Relaxed structures: Ba2TiNbO6

One point defect at a time was put into Ba2TiNbO6: Ba vacancy; Ti-on-Ba antisite; H interstitial. The perfect cell has 30 atoms. Its lattice was held, and the atoms relaxed.

A neutral Ba vacancy in Ba2TiNbO6 (P4/mmm), 30-atom cell, relaxed in r2SCAN:
29
Lattice="0 4.0595 -5.7222 -5.7222 4.0595 0 5.7222 4.0595 5.7222" pbc="T T T"
O -4.078 8.13 -4.49
O -2.668 6.084 -3.074
Ba 0.202 6.084 -3.091
Nb -2.57 8.175 -3.086
O -1.24 4.071 -1.653
O -4.063 4.1 -1.623
O 1.631 4.079 -1.632
O -1.269 8.071 -1.626
O 1.691 8.079 -1.647
O 0.206 6.149 -0.263
O 0.205 2.136 -0.216
Ti 0.249 3.986 -0.213
Ba -2.634 6.07 -0.196
Ba 3.071 6.069 -0.213
O 0.2 10.226 -0.157
Ti 0.165 7.974 -0.127
O -1.256 4.028 1.212
O 1.68 4.026 1.199
O 4.475 8.131 1.223
O -1.231 8.159 1.179
O 1.657 8.153 1.197
O 3.116 6.095 2.643
Nb 3.024 8.102 2.642
Nb 3.018 4.08 2.678
O -2.688 6.089 2.651
Ba 0.213 10.129 2.659
O 4.478 4.109 4.106
Ti 0.19 7.965 5.446
Ba 3.036 6.081 5.498

A neutral Ba vacancy in Ba2TiNbO6 (P4/mmm), 30-atom cell, relaxed in PBEsol:
29
Lattice="0 4.0341 -5.6848 -5.6848 4.0341 0 5.6848 4.0341 5.6848" pbc="T T T"
O -1.23 4.049 -4.471
O -4.056 8.08 -4.464
O -2.648 6.051 -3.055
Ba 0.202 6.051 -3.069
Nb -2.571 8.114 -3.059
O -1.225 4.047 -1.642
O 1.627 4.05 -1.63
O -4.035 4.077 -1.606
O -1.252 8.023 -1.612
O 1.666 8.029 -1.622
O 0.206 6.099 -0.266
O 0.205 2.103 -0.217
Ti 0.233 3.97 -0.199
Ba -2.614 6.035 -0.192
Ba 3.05 6.032 -0.212
Ti 0.18 7.94 -0.158
O 0.199 10.15 -0.149
O -1.244 4 1.191
O 1.661 4 1.186
O -1.233 8.109 1.18
O 1.648 8.105 1.186
O -2.673 6.053 2.633
O 3.094 6.059 2.628
Nb 3.004 8.051 2.628
Ba 0.209 10.061 2.643
Nb 3.016 4.049 2.65
O 4.446 4.083 4.082
Ti 0.189 7.93 5.426
Ba 3.014 6.04 5.459

A neutral Ti-on-Ba antisite in Ba2TiNbO6 (P4/mmm), 30-atom cell, relaxed in r2SCAN:
30
Lattice="0 4.0595 -5.7222 -5.7222 4.0595 0 5.7222 4.0595 5.7222" pbc="T T T"
O -4.094 8.121 -4.468
Nb -2.635 4.033 -2.975
Ba -5.515 6.126 -3.006
O -2.685 6.073 -3.035
Ba 0.188 6.087 -3.034
Nb -2.636 8.139 -3.044
O -1.229 4.052 -1.572
O 1.616 4.067 -1.593
O -1.273 8.061 -1.58
O 1.645 8.074 -1.57
Ti 0.176 8.206 -0.27
O 0.193 2.02 -0.17
Ba -2.731 6.062 -0.187
Ba 3.133 6.059 -0.208
Ti 0.212 3.959 -0.134
O 0.189 6.054 -0.075
O 0.191 10.154 -0.095
O -1.224 4.046 1.265
O 1.633 4.044 1.263
O 1.585 8.034 1.301
O -1.225 8.06 1.294
O 4.461 8.109 1.262
Ti 0.166 6.775 1.662
O -2.652 6.087 2.683
O 3.065 6.072 2.695
Nb 2.986 4.069 2.75
O 4.488 4.05 4.112
O 1.617 8.096 4.121
Ti 0.185 8.062 5.515
Ba 3.028 6.079 5.562

A neutral Ti-on-Ba antisite in Ba2TiNbO6 (P4/mmm), 30-atom cell, relaxed in PBEsol:
30
Lattice="0 4.0341 -5.6848 -5.6848 4.0341 0 5.6848 4.0341 5.6848" pbc="T T T"
O -4.073 8.072 -4.443
Nb -2.628 4.003 -2.958
O -2.676 6.035 -3.016
Ba 0.185 6.049 -3.015
Ba -5.484 6.092 -2.983
Nb -2.626 8.079 -3.021
O -1.219 4.035 -1.562
O 1.602 4.047 -1.581
O -1.256 8.013 -1.57
O 1.625 8.029 -1.566
Ti 0.179 8.161 -0.273
O 0.191 2.006 -0.174
Ba -2.711 6.021 -0.185
Ba 3.111 6.021 -0.207
Ti 0.209 3.939 -0.128
O 0.192 6.03 -0.056
O 0.189 10.087 -0.1
O 1.624 4.011 1.248
O 4.434 8.061 1.247
O -1.214 4.015 1.253
O -1.202 8.009 1.276
O 1.569 7.986 1.278
Ti 0.169 6.719 1.688
Nb 2.98 4.032 2.728
O -2.629 6.046 2.665
O 3.046 6.032 2.674
O 4.463 4.022 4.088
O 1.599 8.043 4.095
Ba 3.009 6.042 5.522
Ti 0.181 8.02 5.488

A neutral H interstitial in Ba2TiNbO6 (P4/mmm), 30-atom cell, relaxed in r2SCAN:
31
Lattice="0 4.0595 -5.7222 -5.7222 4.0595 0 5.7222 4.0595 5.7222" pbc="T T T"
O -1.186 4.073 -4.529
O -4.067 8.139 -4.525
Ba -5.48 6.093 -3.097
O -2.649 6.079 -3.087
Ba 0.235 6.094 -3.079
Nb -2.636 8.119 -3.086
O -1.196 4.053 -1.658
O 1.654 4.06 -1.654
O -1.197 8.099 -1.655
O 1.637 8.175 -1.638
H 0.881 10.149 -0.881
Ba -2.498 2.046 -0.184
O 0.245 2.04 -0.237
Ti 0.244 4.06 -0.244
Ti -5.499 4.203 -0.22
Ba -2.643 6.085 -0.235
O 0.237 6.079 -0.245
Ba 3.097 6.086 -0.242
Ti 0.22 7.976 -0.223
O 0.204 10.149 -0.204
O -1.191 4.06 1.191
O 1.658 4.066 1.196
O -1.193 8.105 1.186
O 1.644 8.09 1.189
Ba 0.184 6.073 2.498
Nb 3.085 4.074 2.638
O -2.635 6.099 2.649
O 3.1 6.089 2.623
Nb 3.084 8.104 2.637
O 4.533 4.088 4.078
O 1.638 8.063 4.086

A neutral H interstitial in Ba2TiNbO6 (P4/mmm), 30-atom cell, relaxed in PBEsol:
31
Lattice="0 4.0341 -5.6848 -5.6848 4.0341 0 5.6848 4.0341 5.6848" pbc="T T T"
O -1.178 4.048 -4.5
O -4.044 8.088 -4.497
O -2.634 6.041 -3.066
Ba -5.444 6.054 -3.074
Ba 0.233 6.055 -3.058
Nb -2.619 8.068 -3.066
O -1.186 4.028 -1.645
O 1.642 4.034 -1.642
O -1.188 8.048 -1.641
O 1.623 8.133 -1.626
H 0.887 10.085 -0.887
Ba -2.474 2.033 -0.181
O 0.245 2.029 -0.236
Ti 0.242 4.034 -0.242
Ti -5.462 4.169 -0.217
Ba -2.627 6.047 -0.233
O 0.236 6.039 -0.245
Ba 3.074 6.048 -0.241
Ti 0.217 7.933 -0.222
O 0.198 10.085 -0.198
O -1.181 4.034 1.181
O 1.645 4.04 1.186
O 1.631 8.04 1.181
O -1.185 8.054 1.178
Ba 0.181 6.035 2.474
Nb 3.065 4.049 2.622
O -2.619 6.061 2.634
O 3.082 6.051 2.602
Nb 3.063 8.053 2.62
O 4.504 4.062 4.053
O 1.626 8.003 4.061
